Relaxed structures: FeMn2S4

One point defect at a time was put into FeMn2S4: S vacancy (site 2 of 3); Mn vacancy (4-fold site); Fe interstitial. The perfect cell has 28 atoms. Its lattice was held, and the atoms relaxed.

FeMn2S4 (Cm), spin-polarized, relaxed in PBEsol:
{"group": "Cm", "cell": {"a": 11.646, "b": 6.791, "c": 6.739, "beta": 125.35}, "sites": [["Fe", "4b", 0.25, 0.25, 0.9951], ["Mn", "2a", 0.0078, 0.5, 0.5148], ["Mn", "2a", 0.1284, 0, 0.3705], ["Mn", "2a", 0.3714, 0.5, 0.6124], ["Mn", "2a", 0.4923, 0, 0.9991], ["S", "2a", 0.2388, 0.5, 0.2046], ["S", "2a", 0.2496, 0, 0.7769], ["S", "2a", 0.2506, 0.5, 0.7774], ["S", "2a", 0.2611, 0, 0.2276], ["S", "4b", 0.0134, 0.2653, 0.77], ["S", "4b", 0.4866, 0.2345, 0.2432]]}

A neutral S vacancy (site 2 of 3) in FeMn2S4 (Cm), 28-atom cell, spin-polarized, relaxed in PBEsol:
27
Lattice="-6.7395 0 0.0004 0 -6.791 0 -0.0006 0 9.4991" pbc="T T T"
S -1.837 -5.093 0.014
S -1.389 -1.698 0.042
Mn -3.59 -5.093 1.22
S -6.707 -3.262 2.113
S -6.707 -0.134 2.113
Mn -1.746 -1.698 2.412
S -3.335 -3.338 2.488
Mn -4.979 -1.698 2.525
S -3.335 -0.058 2.488
Mn -0.029 -5.093 3.516
Fe -3.351 -6.79 4.746
S -4.821 -5.093 4.707
Fe -3.351 -3.396 4.746
S -1.846 -1.698 4.699
S -4.789 -1.698 4.847
S -1.84 -5.093 4.907
Mn -6.734 -1.698 5.965
S -3.243 -6.67 7.002
Mn -4.909 -5.093 6.983
S -3.243 -3.517 7.002
S -6.643 -6.625 7.237
S -6.643 -3.562 7.237
Mn -1.589 -5.093 7.326
Mn -3.409 -1.698 8.418
S -5.271 -5.093 9.304
Fe -0.24 -6.499 9.413
Fe -0.24 -3.687 9.413

A neutral Mn vacancy (4-fold site) in FeMn2S4 (Cm), 28-atom cell, spin-polarized, relaxed in PBEsol:
27
Lattice="-6.7395 0 0.0004 0 -6.791 0 -0.0006 0 9.4991" pbc="T T T"
S -5.161 -5.093 0.074
S -5.212 -1.698 0.072
S -1.431 -1.698 0.07
S -6.734 -3.217 2.237
S -6.734 -0.178 2.237
S -3.402 -3.384 2.44
Mn -4.887 -1.698 2.413
Mn -1.914 -1.698 2.439
S -3.402 -0.011 2.44
Mn -6.711 -5.093 3.537
Fe -3.365 -3.394 4.691
S -4.84 -1.698 4.701
S -1.888 -1.698 4.701
Fe -3.365 -0.002 4.691
S -4.856 -5.093 4.841
S -1.87 -5.093 4.788
Mn -6.734 -1.698 5.859
S -3.387 -6.615 6.989
S -3.387 -3.572 6.989
S -0.023 -6.735 7.221
Mn -1.629 -5.093 7.192
S -0.023 -3.451 7.221
Mn -5.228 -5.093 7.337
Mn -3.326 -1.698 8.302
Fe -6.699 -6.694 9.453
S -1.502 -5.093 9.453
Fe -6.699 -3.492 9.453

A neutral Fe interstitial in FeMn2S4 (Cm), 28-atom cell, spin-polarized, relaxed in PBEsol:
29
Lattice="-6.7395 0 0.0004 0 -6.791 0 -0.0006 0 9.4991" pbc="T T T"
Fe -6.671 -3.416 0.043
S -1.368 -1.723 0.094
Fe -6.651 -0.025 0.077
Mn -3.327 -5.081 1.234
Mn -5.126 -1.788 1.902
S -3.364 -0.3 2.193
S -6.736 -6.767 2.32
S -6.687 -3.354 2.322
Mn -1.562 -1.734 2.409
S -3.363 -3.231 2.534
Fe -4.959 -6.704 3.558
Mn -0.017 -5.06 3.672
S -1.841 -1.561 4.721
S -4.877 -4.939 4.792
Fe -3.332 -3.288 4.76
S -1.857 -4.997 4.859
S -4.689 -1.545 4.941
Fe -3.229 -6.674 5.36
Mn -6.695 -1.728 5.989
S -3.248 -3.482 7.019
Mn -4.821 -5.159 7.117
Mn -1.759 -5.203 7.132
S -6.655 -6.625 7.279
S -6.693 -3.662 7.269
S -3.288 -0.005 7.461
Mn -3.268 -1.876 8.54
S -5.293 -1.738 9.25
S -5.182 -5.097 9.429
S -1.425 -5.102 9.467
